Relaxed structures: CaGa2

Films of CaGa2 with (10-10) faces were cut to different thicknesses. Each has the bulk's composition, and bare surfaces. The in-plane lattice was held at the bulk's, and all atoms relaxed.

The (10-10) surface of CaGa2 (P63/mmc), 3.8 Å film, relaxed in r2SCAN:
6
Lattice="4.4431 0 0 0 7.3649 0 0 0 15.5577" pbc="T T F"
Ga 0 0.615 6.762
Ga 0 3.068 6.762
Ca 2.222 5.524 6.901
Ca 2.222 1.841 8.656
Ga 0 4.297 8.795
Ga 0 6.75 8.795

The (10-10) surface of CaGa2 (P63/mmc), 3.8 Å film, relaxed in PBEsol:
6
Lattice="4.4301 0 0 0 7.2059 0 0 0 15.5577" pbc="T T F"
Ga 0 0.578 6.733
Ga 0 3.024 6.733
Ca 2.215 5.404 6.924
Ca 2.215 1.801 8.634
Ga 0 4.181 8.825
Ga 0 6.627 8.825

The (10-10) surface of CaGa2 (P63/mmc), 7.7 Å film, relaxed in r2SCAN:
12
Lattice="4.4431 0 0 0 7.3649 0 0 0 19.3943" pbc="T T F"
Ga 0 0.477 6.4
Ga 0 3.206 6.4
Ca 2.222 5.524 7.291
Ca 2.222 1.841 7.885
Ga 0 3.929 8.982
Ga 0 7.118 8.982
Ga 2.222 0.247 10.412
Ga 2.222 3.436 10.412
Ca 0 5.524 11.509
Ca 0 1.841 12.103
Ga 2.222 4.159 12.994
Ga 2.222 6.888 12.994

The (10-10) surface of CaGa2 (P63/mmc), 7.7 Å film, relaxed in PBEsol:
12
Lattice="4.4301 0 0 0 7.2059 0 0 0 19.3943" pbc="T T F"
Ga 0 0.419 6.38
Ga 0 3.184 6.38
Ca 2.215 5.404 7.354
Ca 2.215 1.801 7.858
Ga 0 3.816 8.993
Ga 0 6.993 8.993
Ga 2.215 0.213 10.401
Ga 2.215 3.39 10.401
Ca 0 5.404 11.536
Ca 0 1.801 12.04
Ga 2.215 4.022 13.014
Ga 2.215 6.787 13.014

The (10-10) surface of CaGa2 (P63/mmc), 11.5 Å film, relaxed in r2SCAN:
18
Lattice="4.4431 0 0 0 7.3649 0 0 0 23.2308" pbc="T T F"
Ga 0 0.512 6.507
Ga 0 3.17 6.507
Ca 2.222 5.524 6.956
Ca 2.222 1.841 8.152
Ga 0 4.173 8.963
Ga 0 6.875 8.963
Ga 2.222 4.179 10.376
Ga 2.222 6.868 10.376
Ca 0 1.841 11.148
Ca 0 5.524 12.083
Ga 2.222 0.497 12.855
Ga 2.222 3.186 12.855
Ga 0 0.49 14.267
Ga 0 3.192 14.267
Ca 2.222 5.524 15.079
Ca 2.222 1.841 16.275
Ga 0 4.195 16.724
Ga 0 6.853 16.724

The (10-10) surface of CaGa2 (P63/mmc), 11.5 Å film, relaxed in PBEsol:
18
Lattice="4.4301 0 0 0 7.2059 0 0 0 23.2308" pbc="T T F"
Ga 0 0.474 6.505
Ga 0 3.129 6.505
Ca 2.215 5.404 7.054
Ca 2.215 1.801 8.155
Ga 0 4.064 8.982
Ga 0 6.745 8.982
Ga 2.215 4.07 10.371
Ga 2.215 6.739 10.371
Ca 0 1.801 11.166
Ca 0 5.404 12.065
Ga 2.215 0.467 12.86
Ga 2.215 3.136 12.86
Ga 0 0.461 14.249
Ga 0 3.142 14.249
Ca 2.215 5.404 15.076
Ca 2.215 1.801 16.176
Ga 0 4.077 16.725
Ga 0 6.732 16.725

The (10-10) surface of CaGa2 (P63/mmc), 15.3 Å film, relaxed in r2SCAN:
24
Lattice="4.4431 0 0 0 7.3649 0 0 0 27.0674" pbc="T T F"
Ga 0 0.457 6.382
Ga 0 3.225 6.382
Ca 2.222 5.524 7.154
Ca 2.222 1.841 7.877
Ga 0 4.076 8.951
Ga 0 6.971 8.951
Ga 2.222 0.126 10.306
Ga 2.222 3.556 10.306
Ca 0 1.841 11.472
Ca 0 5.524 11.64
Ga 2.222 4.03 12.935
Ga 2.222 7.017 12.935
Ga 0 0.348 14.133
Ga 0 3.335 14.133
Ca 2.222 1.841 15.427
Ca 2.222 5.524 15.595
Ga 0 3.809 16.761
Ga 0 7.239 16.761
Ga 2.222 0.394 18.116
Ga 2.222 3.289 18.116
Ca 0 5.524 19.191
Ca 0 1.841 19.913
Ga 2.222 4.14 20.686
Ga 2.222 6.908 20.686

The (10-10) surface of CaGa2 (P63/mmc), 15.3 Å film, relaxed in PBEsol:
24
Lattice="4.4301 0 0 0 7.2059 0 0 0 27.0674" pbc="T T F"
Ga 0 0.417 6.383
Ga 0 3.186 6.383
Ca 2.215 5.404 7.249
Ca 2.215 1.801 7.864
Ga 0 3.965 8.969
Ga 0 6.844 8.969
Ga 2.215 0.146 10.314
Ga 2.215 3.457 10.314
Ca 0 1.801 11.502
Ca 0 5.404 11.638
Ga 2.215 3.931 12.93
Ga 2.215 6.877 12.93
Ga 0 0.328 14.137
Ga 0 3.275 14.137
Ca 2.215 1.801 15.429
Ca 2.215 5.404 15.565
Ga 0 3.749 16.754
Ga 0 7.06 16.754
Ga 2.215 0.362 18.098
Ga 2.215 3.241 18.098
Ca 0 5.404 19.203
Ca 0 1.801 19.819
Ga 2.215 4.02 20.684
Ga 2.215 6.789 20.684
